Relaxed structures: Hg2GeSe4

Biaxial strain was applied to Hg2GeSe4 in the (100) plane. Positive strain is tensile. The atoms and the rest of the lattice relaxed, so that the only stress is the imposed one.

Hg2GeSe4 (I-4), +0.5% biaxial strain in the (100) plane, relaxed in r2SCAN (VASP):
{"group": "C2", "cell": {"a": 8.144, "b": 11.542, "c": 5.731, "beta": 134.67}, "sites": [["Ge", "2b", 0, 0.7503, 0.5], ["Hg", "2a", 0, 0.4995, 0], ["Hg", "2b", 0, 0.2496, 0.5], ["Se", "4c", 0.194, 0.8797, 0.4361], ["Se", "4c", 0.2437, 0.1206, 0.0506]]}

Hg2GeSe4 (I-4), +0.5% biaxial strain in the (100) plane, relaxed in PBEsol (VASP):
{"group": "C2", "cell": {"a": 8.043, "b": 11.34, "c": 5.66, "beta": 134.68}, "sites": [["Ge", "2b", 0, 0.7502, 0.5], ["Hg", "2a", 0, 0.4995, 0], ["Hg", "2b", 0, 0.2497, 0.5], ["Se", "4c", 0.1904, 0.8834, 0.4247], ["Se", "4c", 0.2359, 0.1169, 0.0464]]}

Hg2GeSe4 (I-4), +0.5% biaxial strain in the (100) plane, relaxed in LDA (CP2K):
{"group": "C2", "cell": {"a": 7.957, "b": 11.176, "c": 5.599, "beta": 134.67}, "sites": [["Ge", "2b", 0, 0.7502, 0.5], ["Hg", "2a", 0, 0.4995, 0], ["Hg", "2b", 0, 0.2498, 0.5], ["Se", "4c", 0.1883, 0.8842, 0.4207], ["Se", "4c", 0.234, 0.116, 0.0466]]}

Hg2GeSe4 (I-4), +1% biaxial strain in the (100) plane, relaxed in r2SCAN (VASP):
{"group": "C2", "cell": {"a": 8.138, "b": 11.599, "c": 5.699, "beta": 134.34}, "sites": [["Ge", "2b", 0, 0.7505, 0.5], ["Hg", "2a", 0, 0.499, 0], ["Hg", "2b", 0, 0.2493, 0.5], ["Se", "4c", 0.1949, 0.8794, 0.4367], ["Se", "4c", 0.2449, 0.1211, 0.0517]]}

Hg2GeSe4 (I-4), +1% biaxial strain in the (100) plane, relaxed in PBEsol (VASP):
{"group": "C2", "cell": {"a": 8.038, "b": 11.396, "c": 5.628, "beta": 134.35}, "sites": [["Ge", "2b", 0, 0.7504, 0.5], ["Hg", "2a", 0, 0.4991, 0], ["Hg", "2b", 0, 0.2495, 0.5], ["Se", "4c", 0.1913, 0.883, 0.4253], ["Se", "4c", 0.2371, 0.1175, 0.0476]]}

Hg2GeSe4 (I-4), +1% biaxial strain in the (100) plane, relaxed in LDA (CP2K):
{"group": "C2", "cell": {"a": 7.951, "b": 11.231, "c": 5.567, "beta": 134.34}, "sites": [["Ge", "2b", 0, 0.7504, 0.5], ["Hg", "2a", 0, 0.499, 0], ["Hg", "2b", 0, 0.2495, 0.5], ["Se", "4c", 0.1891, 0.884, 0.4211], ["Se", "4c", 0.2352, 0.1166, 0.0478]]}

Hg2GeSe4 (I-4), +1.5% biaxial strain in the (100) plane, relaxed in r2SCAN (VASP):
{"group": "C2", "cell": {"a": 8.133, "b": 11.657, "c": 5.667, "beta": 134.0}, "sites": [["Ge", "2b", 0, 0.7507, 0.5], ["Hg", "2a", 0, 0.4986, 0], ["Hg", "2b", 0, 0.249, 0.5], ["Se", "4c", 0.1958, 0.8792, 0.4374], ["Se", "4c", 0.246, 0.1217, 0.0528]]}

Hg2GeSe4 (I-4), +1.5% biaxial strain in the (100) plane, relaxed in PBEsol (VASP):
{"group": "C2", "cell": {"a": 8.033, "b": 11.452, "c": 5.597, "beta": 134.02}, "sites": [["Ge", "2b", 0, 0.7507, 0.5], ["Hg", "2a", 0, 0.4986, 0], ["Hg", "2b", 0, 0.2491, 0.5], ["Se", "4c", 0.1923, 0.8827, 0.4259], ["Se", "4c", 0.2384, 0.1181, 0.0489]]}

Hg2GeSe4 (I-4), +1.5% biaxial strain in the (100) plane, relaxed in LDA (CP2K):
{"group": "C2", "cell": {"a": 7.946, "b": 11.287, "c": 5.535, "beta": 134.0}, "sites": [["Ge", "2b", 0, 0.7506, 0.5], ["Hg", "2a", 0, 0.4985, 0], ["Hg", "2b", 0, 0.2493, 0.5], ["Se", "4c", 0.19, 0.8837, 0.4216], ["Se", "4c", 0.2364, 0.1172, 0.049]]}

Hg2GeSe4 (I-4), +1.5% biaxial strain in the (100) plane, other dimensions held, relaxed in r2SCAN (VASP):
{"group": "C2", "cell": {"a": 8.212, "b": 11.657, "c": 5.763, "beta": 134.57}, "sites": [["Ge", "2b", 0, 0.7503, 0.5], ["Hg", "2a", 0, 0.4995, 0], ["Hg", "2b", 0, 0.2497, 0.5], ["Se", "4c", 0.1966, 0.8783, 0.4416], ["Se", "4c", 0.247, 0.122, 0.0513]]}

Hg2GeSe4 (I-4), +1.5% biaxial strain in the (100) plane, other dimensions held, relaxed in PBEsol (VASP):
{"group": "C2", "cell": {"a": 8.109, "b": 11.452, "c": 5.691, "beta": 134.57}, "sites": [["Ge", "2b", 0, 0.7504, 0.5], ["Hg", "2a", 0, 0.4994, 0], ["Hg", "2b", 0, 0.2496, 0.5], ["Se", "4c", 0.1932, 0.8818, 0.4304], ["Se", "4c", 0.2394, 0.1184, 0.0473]]}

Hg2GeSe4 (I-4), +1.5% biaxial strain in the (100) plane, other dimensions held, relaxed in LDA (CP2K):
{"group": "C2", "cell": {"a": 8.023, "b": 11.287, "c": 5.631, "beta": 134.57}, "sites": [["Ge", "2b", 0, 0.7503, 0.5], ["Hg", "2a", 0, 0.4994, 0], ["Hg", "2b", 0, 0.2498, 0.5], ["Se", "4c", 0.1909, 0.8828, 0.426], ["Se", "4c", 0.2373, 0.1175, 0.0473]]}
